Orthorhombic CoAuC2 from first principles

CoAuC2 was modelled from CoCuC2 (Amm2; itself made from NiB by substitution) by replacing Cu by Au.

Method
We optimised the atoms and lattice with plane-wave PBE in VASP, keeping the symmetry.

Computing times, on virtual CPUs of a shared server
Method | k-points | One run
PBE (VASP) | 14×10×10 | 3.1 min on 2 CPUs
One run is the wall time to compute the 4-atom cell from scratch, at fixed geometry with those k-points, plus any analysis of its bands, orbitals and charges, which differs between methods.

The cell's proportions changed by 64% as it relaxed. A machine-learned potential finds that this structure, once disturbed, distorts and gains at least 138 meV per atom. The density of states is a broadened average over interpolated bands, and can be 20% or more from the value at the Fermi level itself. The formation energy's elemental references include diamond-cubic C. The Fermi velocity is from interpolated bands, which at times puts it 10 to 20% too low. Bulk CoAuC2 was computed with parallel spins. At its relaxed geometry under PBE, the lower of two antiparallel starts ends within 15 meV per magnetic atom, so the true order is left open.

Structure
The crystal is orthorhombic (Amm2). Its primitive cell in POSCAR format:
CoAuC2
1.0
2.5399 0 0
0 3.1171 3.4646
0 -3.1171 3.4646
C Co Au
2 1 1
Direct
0.5 0.5522 0.5522
0 0.4665 0.4665
0.5 0.8256 0.8256
0 0.1557 0.1557

Properties
Property | PBE
Formation energy (eV/atom) | 0.934
Spin moment per atom (μB) | 0.40
Volume per atom (Å³) | 13.72
Density of states at E_F (states/eV per atom) | 0.70
Mean Fermi velocity (10⁵ m/s) | 3.7

It has no band gap in PBE, and the states at the Fermi level are mainly Co d. In Quantum ESPRESSO, PBE gives a density of states at E_F of 0.77 states/eV per atom. Local-orbital LDA in the program GPAW disagrees on the density of states at E_F, giving 1.05 states/eV per atom. The machine-learned potential MACE-MPA-0 has no result, as it relaxes the crystal to another structure.

Stability
In PBE it is unstable against its elements.